Relaxed structures: NaAgS

In NaAgS, every S atom was replaced by Se or Te. Each began in the structure of NaAgS, and the atoms and the lattice relaxed within its symmetry.

NaAgS (Cmme), relaxed in PBEsol+D3(BJ) (GPAW):
{"group": "Cmme", "cell": {"a": 6.52, "b": 7.046, "c": 5.781}, "sites": [["Ag", "4f", 0.25, 0.25, 0.5], ["Na", "4a", 0.25, 0, 0], ["S", "4g", 0, 0.25, 0.7867]]}

NaAgS (Cmme), relaxed in r2SCAN (GPAW):
{"group": "Cmme", "cell": {"a": 6.593, "b": 7.305, "c": 5.963}, "sites": [["Ag", "4f", 0.25, 0.25, 0.5], ["Na", "4a", 0.25, 0, 0], ["S", "4g", 0, 0.25, 0.786]]}

NaAgS (Cmme), relaxed in TM (VASP) (doubtful: it relaxed to a cell whose proportions differ from the given one's by over 8%):
{"group": "Cmme", "cell": {"a": 6.474, "b": 7.023, "c": 6.086}, "sites": [["Ag", "4f", 0.25, 0.25, 0.5], ["Na", "4a", 0.25, 0, 0], ["S", "4g", 0, 0.25, 0.7839]]}

NaAgS (Cmme), relaxed in LDA (SIESTA):
{"group": "Cmme", "cell": {"a": 6.488, "b": 7.3, "c": 5.702}, "sites": [["Ag", "4f", 0.25, 0.25, 0.5], ["Na", "4a", 0.25, 0, 0], ["S", "4g", 0, 0.25, 0.7954]]}

NaAgSe (Cmme), relaxed in TM (VASP) (doubtful: it relaxed to a cell whose proportions differ from the given one's by over 8%):
{"group": "Cmme", "cell": {"a": 6.83, "b": 7.733, "c": 5.963}, "sites": [["Ag", "4f", 0.25, 0.25, 0.5], ["Na", "4a", 0.25, 0, 0], ["Se", "4g", 0, 0.25, 0.7989]]}

NaAgTe (Cmme), relaxed in PBEsol+D3(BJ) (GPAW) (doubtful: it relaxed to a cell whose proportions differ from the given one's by over 8%):
{"group": "Cmme", "cell": {"a": 7.809, "b": 9.248, "c": 4.606}, "sites": [["Ag", "4f", 0.25, 0.25, 0.5], ["Na", "4a", 0.25, 0, 0], ["Te", "4g", 0, 0.25, 0.8774]]}

NaAgTe (Cmme), relaxed in r2SCAN (GPAW) (doubtful: it relaxed to a cell whose proportions differ from the given one's by over 8%):
{"group": "Cmme", "cell": {"a": 7.746, "b": 9.019, "c": 5.595}, "sites": [["Ag", "4f", 0.25, 0.25, 0.5], ["Na", "4a", 0.25, 0, 0], ["Te", "4g", 0, 0.25, 0.8185]]}

NaAgTe (Cmme), relaxed in TM (VASP):
{"group": "Cmme", "cell": {"a": 7.881, "b": 9.268, "c": 4.934}, "sites": [["Ag", "4f", 0.25, 0.25, 0.5], ["Na", "4a", 0.25, 0, 0], ["Te", "4g", 0, 0.25, 0.8561]]}

NaAgTe (Cmme), relaxed in LDA (SIESTA):
{"group": "Cmme", "cell": {"a": 7.784, "b": 9.41, "c": 4.633}, "sites": [["Ag", "4f", 0.25, 0.25, 0.5], ["Na", "4a", 0.25, 0, 0], ["Te", "4g", 0, 0.25, 0.8866]]}

NaAgSe (Cmme), held on the lattice of NaAgS, relaxed in PBEsol+D3(BJ) (GPAW):
{"group": "Cmme", "cell": {"a": 6.52, "b": 7.044, "c": 5.782}, "sites": [["Ag", "4f", 0.25, 0.25, 0.5], ["Na", "4a", 0.25, 0, 0], ["Se", "4g", 0, 0.25, 0.8019]]}

NaAgSe (Cmme), held on the lattice of NaAgS, relaxed in r2SCAN (GPAW):
{"group": "Cmme", "cell": {"a": 6.593, "b": 7.305, "c": 5.964}, "sites": [["Ag", "4f", 0.25, 0.25, 0.5], ["Na", "4a", 0.25, 0, 0], ["Se", "4g", 0, 0.25, 0.8001]]}

NaAgSe (Cmme), held on the lattice of NaAgS, relaxed in TM (VASP) (doubtful: it relaxed to a cell whose proportions differ from the given one's by over 8%):
{"group": "Cmme", "cell": {"a": 6.474, "b": 7.023, "c": 6.086}, "sites": [["Ag", "4f", 0.25, 0.25, 0.5], ["Na", "4a", 0.25, 0, 0], ["Se", "4g", 0, 0.25, 0.7959]]}

NaAgSe (Cmme), held on the lattice of NaAgS, relaxed in LDA (SIESTA):
{"group": "Cmme", "cell": {"a": 6.488, "b": 7.318, "c": 5.691}, "sites": [["Ag", "4f", 0.25, 0.25, 0.5], ["Na", "4a", 0.25, 0, 0], ["Se", "4g", 0, 0.25, 0.815]]}
